Relaxed structures: Cs2TeCl4I2

Hydrostatic pressure was applied to Cs2TeCl4I2. The atoms and the lattice relaxed at each pressure.

Cs2TeCl4I2 (I4/mmm), relaxed in r2SCAN+rVV10 (VASP):
{"group": "I4/mmm", "cell": {"a": 7.928, "c": 10.244}, "sites": [["Cl", "8h", 0.2279, 0.2279, 0], ["Cs", "4d", 0, 0.5, 0.25], ["I", "4e", 0, 0, 0.2863], ["Te", "2a", 0, 0, 0]]}

Cs2TeCl4I2 (I4/mmm), relaxed in TM (VASP):
{"group": "I4/mmm", "cell": {"a": 7.891, "c": 10.219}, "sites": [["Cl", "8h", 0.2286, 0.2286, 0], ["Cs", "4d", 0, 0.5, 0.25], ["I", "4e", 0, 0, 0.2851], ["Te", "2a", 0, 0, 0]]}

Cs2TeCl4I2 (I4/mmm), relaxed in LDA (CP2K):
{"group": "I4/mmm", "cell": {"a": 7.765, "c": 9.91}, "sites": [["Cl", "8h", 0.233, 0.233, 0], ["Cs", "4d", 0, 0.5, 0.25], ["I", "4e", 0, 0, 0.2948], ["Te", "2a", 0, 0, 0]]}

Cs2TeCl4I2 (I4/mmm), at 1.5 GPa, relaxed in r2SCAN (our DFT code):
{"group": "I4/mmm", "cell": {"a": 7.825, "c": 10.1}, "sites": [["Cl", "8h", 0.2304, 0.2304, 0], ["Cs", "4d", 0, 0.5, 0.25], ["I", "4e", 0, 0, 0.2887], ["Te", "2a", 0, 0, 0]]}

Cs2TeCl4I2 (I4/mmm), at 1.5 GPa, relaxed in PBEsol (our DFT code):
{"group": "I4/mmm", "cell": {"a": 7.733, "c": 9.808}, "sites": [["Cl", "8h", 0.2322, 0.2322, 0], ["Cs", "4d", 0, 0.5, 0.25], ["I", "4e", 0, 0, 0.2951], ["Te", "2a", 0, 0, 0]]}

Cs2TeCl4I2 (I4/mmm), at 1.5 GPa, relaxed in r2SCAN+rVV10 (VASP):
{"group": "I4/mmm", "cell": {"a": 7.743, "c": 9.957}, "sites": [["Cl", "8h", 0.2322, 0.2322, 0], ["Cs", "4d", 0, 0.5, 0.25], ["I", "4e", 0, 0, 0.2917], ["Te", "2a", 0, 0, 0]]}

Cs2TeCl4I2 (I4/mmm), at 1.5 GPa, relaxed in TM (VASP):
{"group": "I4/mmm", "cell": {"a": 7.707, "c": 9.928}, "sites": [["Cl", "8h", 0.2329, 0.2329, 0], ["Cs", "4d", 0, 0.5, 0.25], ["I", "4e", 0, 0, 0.2906], ["Te", "2a", 0, 0, 0]]}

Cs2TeCl4I2 (I4/mmm), at 1.5 GPa, relaxed in LDA (CP2K):
{"group": "I4/mmm", "cell": {"a": 7.602, "c": 9.728}, "sites": [["Cl", "8h", 0.2369, 0.2369, 0], ["Cs", "4d", 0, 0.5, 0.25], ["I", "4e", 0, 0, 0.2975], ["Te", "2a", 0, 0, 0]]}

Cs2TeCl4I2 (I4/mmm), at 3 GPa, relaxed in r2SCAN (our DFT code):
{"group": "I4/mmm", "cell": {"a": 7.672, "c": 9.899}, "sites": [["Cl", "8h", 0.2339, 0.2339, 0], ["Cs", "4d", 0, 0.5, 0.25], ["I", "4e", 0, 0, 0.292], ["Te", "2a", 0, 0, 0]]}

Cs2TeCl4I2 (I4/mmm), at 3 GPa, relaxed in PBEsol (our DFT code):
{"group": "I4/mmm", "cell": {"a": 7.589, "c": 9.619}, "sites": [["Cl", "8h", 0.2355, 0.2355, 0], ["Cs", "4d", 0, 0.5, 0.25], ["I", "4e", 0, 0, 0.2984], ["Te", "2a", 0, 0, 0]]}

Cs2TeCl4I2 (I4/mmm), at 3 GPa, relaxed in r2SCAN+rVV10 (VASP):
{"group": "I4/mmm", "cell": {"a": 7.599, "c": 9.815}, "sites": [["Cl", "8h", 0.2356, 0.2356, 0], ["Cs", "4d", 0, 0.5, 0.25], ["I", "4e", 0, 0, 0.2934], ["Te", "2a", 0, 0, 0]]}

Cs2TeCl4I2 (I4/mmm), at 3 GPa, relaxed in TM (VASP):
{"group": "I4/mmm", "cell": {"a": 7.565, "c": 9.782}, "sites": [["Cl", "8h", 0.2363, 0.2363, 0], ["Cs", "4d", 0, 0.5, 0.25], ["I", "4e", 0, 0, 0.2925], ["Te", "2a", 0, 0, 0]]}

Cs2TeCl4I2 (I4/mmm), at 3 GPa, relaxed in LDA (CP2K):
{"group": "I4/mmm", "cell": {"a": 7.473, "c": 9.624}, "sites": [["Cl", "8h", 0.2399, 0.2399, 0], ["Cs", "4d", 0, 0.5, 0.25], ["I", "4e", 0, 0, 0.2983], ["Te", "2a", 0, 0, 0]]}

Cs2TeCl4I2 (I4/mmm), at 4.5 GPa, relaxed in r2SCAN (our DFT code):
{"group": "I4/mmm", "cell": {"a": 7.546, "c": 9.782}, "sites": [["Cl", "8h", 0.2368, 0.2368, 0], ["Cs", "4d", 0, 0.5, 0.25], ["I", "4e", 0, 0, 0.2932], ["Te", "2a", 0, 0, 0]]}

Cs2TeCl4I2 (I4/mmm), at 4.5 GPa, relaxed in PBEsol (our DFT code):
{"group": "I4/mmm", "cell": {"a": 7.458, "c": 9.54}, "sites": [["Cl", "8h", 0.2387, 0.2387, 0], ["Cs", "4d", 0, 0.5, 0.25], ["I", "4e", 0, 0, 0.2986], ["Te", "2a", 0, 0, 0]]}

Cs2TeCl4I2 (I4/mmm), at 4.5 GPa, relaxed in r2SCAN+rVV10 (VASP):
{"group": "I4/mmm", "cell": {"a": 7.483, "c": 9.719}, "sites": [["Cl", "8h", 0.2382, 0.2382, 0], ["Cs", "4d", 0, 0.5, 0.25], ["I", "4e", 0, 0, 0.2942], ["Te", "2a", 0, 0, 0]]}

Cs2TeCl4I2 (I4/mmm), at 4.5 GPa, relaxed in TM (VASP):
{"group": "I4/mmm", "cell": {"a": 7.45, "c": 9.682}, "sites": [["Cl", "8h", 0.2389, 0.2389, 0], ["Cs", "4d", 0, 0.5, 0.25], ["I", "4e", 0, 0, 0.2934], ["Te", "2a", 0, 0, 0]]}

Cs2TeCl4I2 (I4/mmm), at 4.5 GPa, relaxed in LDA (CP2K):
{"group": "I4/mmm", "cell": {"a": 7.365, "c": 9.558}, "sites": [["Cl", "8h", 0.2424, 0.2424, 0], ["Cs", "4d", 0, 0.5, 0.25], ["I", "4e", 0, 0, 0.2981], ["Te", "2a", 0, 0, 0]]}
